Tetragonal Zr2MgIn from first principles

Zr2MgIn was built from Zr2ZnIn (I4/mmm) by replacing Zn by Mg.

We optimised the atoms and lattice with plane-wave r2SCAN, keeping the symmetry. For comparison we relaxed it with the hybrid HSE06.

Computing times, on virtual CPUs of a shared Intel Xeon server
Method | k-points | One run
r2SCAN | 13×13×13 | 79 s on 1 CPU
r2SCAN+SOC | 13×13×13 | 80 s on 2 CPUs
HSE06 | 11×11×11 | 33 s on 12 CPUs
HISS | 11×11×11 | 33 s on 12 CPUs
One run is the wall time to compute the 4-atom cell from scratch, at fixed geometry with those k-points, plus any analysis of its bands, orbitals and charges, which differs between methods.

The plasma energy is the unscreened one, from the bands' slopes on the Fermi surface, which was sampled on a fine grid of its own, and not on the k-mesh. It is not the plasmon's energy, which is shifted by transitions between bands. Among metals that have been measured, Drude fits to optical data mostly come within 10% of such values for simple and noble metals. They are up to about 40% lower for transition metals and their compounds, and lower still for strongly correlated ones. The mean over directions is a root mean square, and can be far from the value in any one direction: here the values in the basal plane and along c differ by a factor of up to 1.6. The resistivity is only the part that phonons cause in a perfect, ordered crystal, by the Boltzmann equation with harmonic phonons and no thermal expansion. In tests, half of 74 compounds measured 1.1 to 2 times r2SCAN's value, or 1.2 to 2.1 times PBEsol's, in part from their defects. A quarter measured more, carbides often several times as much, and a few about a third less than was computed. The mean over directions is the inverse of the mean conductivity, and is near a polycrystal's value. HSE06 tends to make a metal's bands too wide and its moments too large, so a GGA is often nearer to measurement.

Tetragonal, I4/mmm (No. 139), with a = 4.428 Å, c = 8.904 Å
Mg 2a (0, 0, 0)
Zr 4d (0, 1/2, 1/4)
In 2b (0, 0, 1/2)

Property | Method and value
Formation energy (eV/atom) | r2SCAN gives −0.240, HSE06 gives −0.207
Volume per atom (Å³) | r2SCAN gives 21.82, HSE06 gives 21.74
Resistivity from phonons at 300 K (mean over directions), in μΩ cm | r2SCAN gives 32.7
Drude plasma energy (mean over directions), in eV | r2SCAN gives 4.14

It has no band gap in r2SCAN, and the states at the Fermi level are mainly Zr d. It has none in HSE06 or HISS either.

At 0 K, r2SCAN finds no imaginary vibration in a supercell of 256 atoms.